Relaxed structures: SrAl2S4

In SrAl2S4, one Al atom in 12 was replaced by Zn, Ge or Sn. All runs used one cell of 42 atoms, in which the atoms and the lattice relaxed.

SrAl2S4 (Cccm), relaxed in r2SCAN+D3(BJ):
{"group": "Cccm", "cell": {"a": 5.913, "b": 10.45, "c": 10.489}, "sites": [["Al", "8l", 0.0011, 0.2607, 0], ["S", "8k", 0.25, 0.25, 0.1629], ["S", "8l", 0.2344, 0.0876, 0.5], ["Sr", "4a", 0, 0, 0.25]]}

Zn substituting for Al in SrAl2S4 (Cccm), 1 in 12, spin-polarized, relaxed in r2SCAN:
42
Lattice="8.955 5.2593 0 -8.9526 5.2547 0 0 0 10.5534" pbc="T T T"
S -1.346 0.931 0
Al -2.96 2.495 0
Al 2.987 2.507 0
Al 0.038 2.746 0
S -1.56 4.316 0
S 4.369 4.326 0
S -4.38 6.178 0
S 1.506 6.154 0
Al -0.044 7.76 0
Al -2.996 7.996 0
Zn 2.987 8.009 0
S 1.323 9.569 0
S -4.4 2.601 1.716
S 1.51 2.622 1.71
S -1.526 7.883 1.711
Sr -2.985 5.255 2.633
Sr 2.972 5.288 2.606
Sr 0.002 10.502 2.641
S -1.49 2.632 3.577
S 4.477 2.642 3.572
S 1.493 7.891 3.571
S 1.401 0.946 5.277
Al -2.979 2.521 5.277
Al 2.994 2.532 5.277
Al 0.006 2.753 5.277
S -4.382 4.327 5.277
S 1.593 4.338 5.277
S -1.592 6.192 5.277
S 4.378 6.203 5.277
Al 0.006 7.768 5.277
Al -2.991 8.003 5.277
Al 2.975 8.009 5.277
S -1.39 9.579 5.277
S -1.49 2.632 6.976
S 4.477 2.642 6.981
S 1.493 7.891 6.983
Sr -2.985 5.255 7.921
Sr 2.972 5.288 7.947
Sr 0.002 10.502 7.912
S -4.4 2.601 8.837
S 1.51 2.622 8.844
S -1.526 7.883 8.842

Zn substituting for Al in SrAl2S4 (Cccm), 1 in 12, spin-polarized, relaxed in PBEsol:
42
Lattice="8.9212 5.1657 0 -8.9176 5.1591 0 0 0 10.3797" pbc="T T T"
S -1.334 0.879 0
Al -2.962 2.438 0
Al 2.977 2.457 0
Al 0.039 2.712 0
S -1.568 4.276 0
S 4.351 4.29 0
S -4.352 6.031 0
S 1.515 6.001 0
Al -0.034 7.612 0
Al -2.978 7.863 0
Zn 2.98 7.861 0
S 1.329 9.43 0
S -4.395 2.556 1.727
S 1.506 2.577 1.721
S -1.513 7.742 1.722
Sr -2.976 5.158 2.589
Sr 2.963 5.196 2.563
Sr 0.005 10.314 2.596
S -1.485 2.583 3.479
S 4.46 2.596 3.473
S 1.485 7.748 3.473
S 1.389 0.891 5.19
Al -2.967 2.466 5.19
Al 2.983 2.479 5.19
Al 0.004 2.714 5.19
S -4.361 4.288 5.19
S 1.593 4.301 5.19
S -1.593 6.039 5.19
S 4.354 6.053 5.19
Al 0.006 7.617 5.19
Al -2.98 7.867 5.19
Al 2.961 7.875 5.19
S -1.378 9.445 5.19
S -1.485 2.583 6.901
S 4.46 2.596 6.906
S 1.485 7.748 6.907
Sr -2.976 5.158 7.791
Sr 2.963 5.196 7.816
Sr 0.005 10.314 7.784
S -4.395 2.556 8.652
S 1.506 2.577 8.659
S -1.513 7.742 8.658

Zn substituting for Al in SrAl2S4 (Cccm), 1 in 12, spin-polarized, relaxed in r2SCAN+D3(BJ):
42
Lattice="8.9182 5.2074 0 -8.9162 5.2035 0 0 0 10.4558" pbc="T T T"
S -1.348 0.907 0
Al -2.953 2.469 0
Al 2.975 2.482 0
Al 0.036 2.72 0
S -1.553 4.288 0
S 4.356 4.298 0
S -4.366 6.102 0
S 1.495 6.074 0
Al -0.04 7.686 0
Al -2.982 7.919 0
Zn 2.975 7.925 0
S 1.327 9.49 0
S -4.385 2.574 1.717
S 1.503 2.596 1.709
S -1.517 7.808 1.71
Sr -2.973 5.204 2.608
Sr 2.959 5.235 2.583
Sr 0.002 10.4 2.617
S -1.483 2.606 3.529
S 4.458 2.617 3.524
S 1.486 7.814 3.522
S 1.4 0.921 5.228
Al -2.966 2.496 5.228
Al 2.982 2.507 5.228
Al 0.006 2.727 5.228
S -4.368 4.301 5.228
S 1.582 4.312 5.228
S -1.581 6.117 5.228
S 4.364 6.127 5.228
Al 0.007 7.692 5.228
Al -2.979 7.925 5.228
Al 2.962 7.931 5.228
S -1.389 9.501 5.228
S -1.483 2.606 6.927
S 4.458 2.617 6.932
S 1.486 7.814 6.933
Sr -2.973 5.204 7.847
Sr 0.002 10.4 7.839
Sr 2.959 5.235 7.873
S -4.385 2.574 8.739
S 1.503 2.596 8.747
S -1.517 7.808 8.746

Ge substituting for Al in SrAl2S4 (Cccm), 1 in 12, spin-polarized, relaxed in r2SCAN:
42
Lattice="8.9419 5.2304 0 -8.9943 5.3197 0 0 0 10.5869" pbc="T T T"
S -1.394 0.945 0
Al -2.955 2.526 0
Al 2.957 2.482 0
Al 0.002 2.752 0
S 4.356 4.285 0
S -1.58 4.352 0
S -4.458 6.196 0
S 1.568 6.288 0
Al -0.103 7.814 0
Al -3.058 8.009 0
Ge 2.991 8.171 0
S 1.135 9.707 0
S 1.48 2.634 1.709
S -1.577 7.895 1.711
S 4.572 7.808 1.761
Sr 2.973 5.257 2.639
Sr 8.896 5.243 2.664
Sr -3.006 5.275 2.651
S -1.495 2.653 3.592
S -4.523 7.924 3.588
S 1.463 7.913 3.583
S 1.382 0.937 5.293
Al -2.989 2.543 5.293
Al 2.987 2.508 5.293
Al -0.005 2.755 5.293
S 1.596 4.326 5.293
S -4.392 4.352 5.293
S -1.621 6.223 5.293
S 4.35 6.199 5.293
Al -0.022 7.803 5.293
Al -3.037 8.022 5.293
Al 2.947 8.008 5.293
S -1.44 9.604 5.293
S -1.495 2.653 6.995
S -4.523 7.924 6.999
S 1.463 7.913 7.004
Sr 8.896 5.243 7.922
Sr -3.006 5.275 7.936
Sr 2.973 5.257 7.947
S 4.572 7.808 8.826
S 1.48 2.634 8.878
S -1.577 7.895 8.876

Ge substituting for Al in SrAl2S4 (Cccm), 1 in 12, spin-polarized, relaxed in PBEsol:
42
Lattice="8.9115 5.1418 0 -8.9558 5.2163 0 0 0 10.4183" pbc="T T T"
S -1.378 0.886 0
Al 2.948 2.425 0
Al -2.946 2.472 0
Al 0.007 2.711 0
S 4.333 4.248 0
S -1.577 4.311 0
S -4.423 6.038 0
S 1.565 6.116 0
Al -0.092 7.654 0
Al -3.036 7.872 0
Ge 2.983 8.025 0
S 1.15 9.563 0
S 1.478 2.583 1.721
S -1.561 7.756 1.722
S -4.354 2.538 1.774
Sr -2.989 5.18 2.609
Sr 2.962 5.165 2.597
Sr 8.868 5.154 2.624
S -1.49 2.604 3.496
S -4.5 7.777 3.491
S 1.462 7.772 3.488
S 1.372 0.882 5.209
Al -2.977 2.486 5.209
Al 2.978 2.455 5.209
Al -0.006 2.715 5.209
S -4.368 4.312 5.209
S 1.598 4.289 5.209
S -1.616 6.069 5.209
S 4.329 6.051 5.209
Al -0.017 7.652 5.209
Al -3.021 7.883 5.209
Al 2.939 7.878 5.209
S -1.425 9.468 5.209
S -1.49 2.604 6.922
S -4.5 7.777 6.927
S 1.462 7.772 6.931
Sr -2.989 5.18 7.809
Sr 2.962 5.165 7.822
Sr 8.868 5.154 7.794
S -4.354 2.538 8.644
S 1.478 2.583 8.697
S -1.561 7.756 8.697

Ge substituting for Al in SrAl2S4 (Cccm), 1 in 12, spin-polarized, relaxed in r2SCAN+D3(BJ):
42
Lattice="8.9077 5.1787 0 -8.9581 5.2641 0 0 0 10.4926" pbc="T T T"
S -1.392 0.918 0
Al -2.944 2.498 0
Al 2.946 2.455 0
Al 0.002 2.724 0
S -1.57 4.322 0
S 4.345 4.256 0
S -4.443 6.113 0
S 1.563 6.207 0
Al -0.1 7.729 0
Al -3.043 7.926 0
Ge 2.982 8.092 0
S 1.14 9.624 0
S 1.475 2.608 1.708
S -1.568 7.814 1.71
S 4.555 7.729 1.761
Sr -2.996 5.222 2.627
Sr 2.96 5.205 2.615
Sr 8.86 5.191 2.643
S -1.488 2.627 3.546
S -4.504 7.843 3.541
S 1.458 7.835 3.536
S 1.382 0.912 5.246
Al -2.976 2.517 5.246
Al 2.976 2.483 5.246
Al -0.004 2.729 5.246
S -4.378 4.324 5.246
S 1.586 4.3 5.246
S -1.609 6.144 5.246
S 4.338 6.122 5.246
Al -0.021 7.724 5.246
Al -3.025 7.94 5.246
Al 2.936 7.929 5.246
S -1.44 9.522 5.246
S -1.488 2.627 6.946
S -4.504 7.843 6.952
S 1.458 7.835 6.956
Sr 8.86 5.191 7.849
Sr -2.996 5.222 7.866
Sr 2.96 5.205 7.877
S 4.555 7.729 8.732
S 1.475 2.608 8.785
S -1.568 7.814 8.783

Sn substituting for Al in SrAl2S4 (Cccm), 1 in 12, spin-polarized, relaxed in r2SCAN:
42
Lattice="8.9955 5.2056 0 -9.0874 5.3632 0 0 0 10.5917" pbc="T T T"
S -1.408 0.962 0
Al -2.954 2.532 0
Al 2.957 2.463 0
Al -0.005 2.766 0
S 4.361 4.262 0
S -1.594 4.368 0
S -4.544 6.214 0
S 1.492 6.279 0
Al -0.19 7.789 0
Al -3.139 8.032 0
Sn 3.005 8.33 0
S 0.926 9.762 0
S 1.48 2.626 1.708
S -1.662 7.901 1.713
S -4.3 2.542 1.819
Sr 2.975 5.251 2.635
Sr 8.902 5.235 2.681
Sr -3.028 5.284 2.66
S -1.491 2.674 3.606
S -4.585 7.946 3.593
S 1.458 7.934 3.588
S 1.388 0.939 5.296
Al 3.012 2.496 5.296
Al -3.006 2.562 5.296
Al 0.009 2.764 5.296
S 1.624 4.323 5.296
S -4.418 4.37 5.296
S 4.365 6.205 5.296
S -1.65 6.25 5.296
Al -0.039 7.826 5.296
Al -3.091 8.036 5.296
Al 2.955 8.014 5.296
S -1.483 9.614 5.296
S -1.491 2.674 6.986
S -4.585 7.946 6.998
S 1.458 7.934 7.004
Sr 8.902 5.235 7.91
Sr -3.028 5.284 7.932
Sr 2.975 5.251 7.957
S -4.3 2.542 8.773
S 1.48 2.626 8.884
S -1.662 7.901 8.878

Sn substituting for Al in SrAl2S4 (Cccm), 1 in 12, spin-polarized, relaxed in PBEsol:
42
Lattice="8.9636 5.1103 0 -9.0514 5.2585 0 0 0 10.4236" pbc="T T T"
S -1.394 0.905 0
Al 2.946 2.398 0
Al -2.946 2.482 0
Al 0 2.726 0
S 4.336 4.217 0
S -1.591 4.33 0
S -4.513 6.046 0
S 1.492 6.1 0
Al -0.178 7.623 0
Al -3.119 7.89 0
Sn 2.999 8.175 0
S 0.936 9.614 0
S 1.477 2.571 1.72
S -1.647 7.76 1.723
S -4.279 2.498 1.836
Sr 8.873 5.138 2.641
Sr -3.017 5.186 2.617
Sr 2.961 5.155 2.591
S -1.488 2.625 3.51
S -4.567 7.795 3.497
S 1.452 7.786 3.493
S 1.376 0.882 5.212
Al 3.001 2.441 5.212
Al -2.997 2.504 5.212
Al 0.007 2.723 5.212
S -4.398 4.329 5.212
S 1.624 4.284 5.212
S -1.648 6.091 5.212
S 4.34 6.051 5.212
Al -0.038 7.67 5.212
Al -3.08 7.89 5.212
Al 2.943 7.875 5.212
S -1.473 9.471 5.212
S -1.488 2.625 6.913
S -4.567 7.795 6.927
S 1.452 7.786 6.931
Sr 8.873 5.138 7.782
Sr -3.017 5.186 7.806
Sr 2.961 5.155 7.833
S -4.279 2.498 8.588
S 1.477 2.571 8.704
S -1.647 7.76 8.7

Sn substituting for Al in SrAl2S4 (Cccm), 1 in 12, spin-polarized, relaxed in r2SCAN+D3(BJ):
42
Lattice="8.9617 5.1545 0 -9.0501 5.3052 0 0 0 10.4953" pbc="T T T"
S -1.407 0.934 0
Al 2.947 2.436 0
Al -2.944 2.503 0
Al -0.004 2.737 0
S 4.347 4.236 0
S -1.585 4.338 0
S -4.523 6.133 0
S 1.485 6.19 0
Al -0.183 7.704 0
Al -3.121 7.954 0
Sn 2.997 8.241 0
S 0.937 9.674 0
S 1.475 2.597 1.707
S -1.65 7.824 1.712
S -4.281 2.509 1.82
Sr -3.018 5.23 2.634
Sr 2.961 5.199 2.61
Sr 8.868 5.182 2.659
S -4.566 7.863 3.545
S 1.454 7.855 3.54
S -1.483 2.65 3.559
S 1.388 0.914 5.248
Al -2.993 2.535 5.248
Al 3 2.471 5.248
Al 0.009 2.738 5.248
S -4.406 4.342 5.248
S 1.614 4.297 5.248
S 4.354 6.127 5.248
S -1.637 6.17 5.248
Al -0.038 7.745 5.248
Al 2.946 7.934 5.248
Al -3.078 7.952 5.248
S -1.482 9.531 5.248
S -1.483 2.65 6.937
S -4.566 7.863 6.95
S 1.454 7.855 6.955
Sr 8.868 5.182 7.837
Sr -3.018 5.23 7.861
Sr 2.961 5.199 7.885
S -4.281 2.509 8.675
S 1.475 2.597 8.789
S -1.65 7.824 8.783
